Crystal record: HfTi7C4N4 (R3m)

The starting structure is that of TiN (Fm-3m), with 1/8 of the Ti replaced by Hf and 1/2 of the N replaced by C in one ordered arrangement.

Our DFT code relaxed the cell in r2SCAN, with our DFT code's soft PAW datasets, plane waves to 500 eV, Gaussian smearing of 0.1 eV. A copy was also relaxed with the machine-learned potential PET-OMat-S and the hybrid HSE06 (our DFT code).

Computing times, on virtual CPUs of a shared AMD EPYC server
Method | k-points | One run
r2SCAN (our DFT code) | 11×11×11 | 3.3 min on 6 CPUs
r2SCAN (VASP) | 11×11×11 | not given
revTPSS (VASP) | 11×11×11 | not given
mBEEF (VASP) | 11×11×11 | not given
HSE06 (our DFT code) | 10×10×10 | 2.2 min on 16 CPUs
PET-OMat-S | n/a | under 1 s on 1 CPU
One run is the wall time to compute the 16-atom cell from scratch, at fixed geometry with those k-points, plus any analysis of its bands, orbitals and charges, which differs between methods.

The formation energy's elemental references include diamond-cubic C. HSE06 tends to make a metal's bands too wide and its moments too large, so a GGA is often nearer to measurement. The density of states is a broadened average over interpolated bands, and can be 20% or more from the value at the Fermi level itself.

data_HfTi7C4N4
_symmetry_space_group_name_H-M 'R3m'
_symmetry_Int_Tables_number 160
_cell_length_a 3.06
_cell_length_b 3.06
_cell_length_c 59.814
_cell_angle_alpha 90
_cell_angle_beta 90
_cell_angle_gamma 120
loop_
_atom_site_label
_atom_site_fract_x
_atom_site_fract_y
_atom_site_fract_z
C1 0 0 0.314
C2 0 0 0.9386
C3 0 0 0.5631
C4 0 0 0.8099
N1 0 0 0.1887
N2 0 0 0.4352
N3 0 0 0.0618
N4 0 0 0.6883
Ti1 0 0 0.0002
Ti2 0 0 0.6257
Ti3 0 0 0.2514
Ti4 0 0 0.877
Ti5 0 0 0.123
Ti6 0 0 0.7485
Ti7 0 0 0.3752
Hf1 0 0 0.4991

Formation energy (eV/atom): r2SCAN gives −1.507, PET-OMat-S gives −1.345, HSE06 gives −1.440
Bulk modulus (GPa): PET-OMat-S gives 252
Density of states within 0.4 eV of E_F (states/eV per atom): r2SCAN gives 0.28, HSE06 gives 0.21

At 0 K, PET-OMat-S finds no imaginary vibration in a supercell of 64 atoms.